Relaxed structures: Li2TaNbO6

Hydrostatic pressure was applied to Li2TaNbO6. The atoms and the lattice relaxed at each pressure.

Li2TaNbO6 (R3), at 3 GPa, relaxed in PBEsol (Quantum ESPRESSO):
{"group": "R3", "cell": {"a": 5.162, "c": 13.899}, "sites": [["Li", "3a", 0, 0, 0.3599], ["Li", "3a", 0, 0, 0.6439], ["Nb", "3a", 0, 0, 0.8544], ["O", "9b", 0.0188, 0.642, 0.4202], ["O", "9b", 0.0435, 0.3518, 0.9117], ["Ta", "3a", 0, 0, 0.1458]]}

Li2TaNbO6 (R3), at 6 GPa, relaxed in PBEsol (Quantum ESPRESSO):
{"group": "R3", "cell": {"a": 5.131, "c": 13.672}, "sites": [["Li", "3a", 0, 0, 0.3565], ["Li", "3a", 0, 0, 0.6402], ["Nb", "3a", 0, 0, 0.1448], ["O", "9b", 0.0197, 0.3748, 0.4206], ["O", "9b", 0.0416, 0.6881, 0.914], ["Ta", "3a", 0, 0, 0.8548]]}

Li2TaNbO6 (R3), at 9 GPa, relaxed in PBEsol (Quantum ESPRESSO):
{"group": "R3", "cell": {"a": 5.102, "c": 13.482}, "sites": [["Li", "3a", 0, 0, 0.3568], ["Li", "3a", 0, 0, 0.6402], ["Nb", "3a", 0, 0, 0.1441], ["O", "9b", 0.0188, 0.3124, 0.7531], ["O", "9b", 0.0399, 0.6852, 0.9147], ["Ta", "3a", 0, 0, 0.8554]]}

Li2TaNbO6 (R3), at 12 GPa, relaxed in PBEsol (Quantum ESPRESSO):
{"group": "R3", "cell": {"a": 5.077, "c": 13.316}, "sites": [["Li", "3a", 0, 0, 0.3598], ["Li", "3a", 0, 0, 0.6431], ["Nb", "3a", 0, 0, 0.8565], ["O", "9b", 0.0159, 0.7052, 0.7513], ["O", "9b", 0.0382, 0.3554, 0.9142], ["Ta", "3a", 0, 0, 0.144]]}
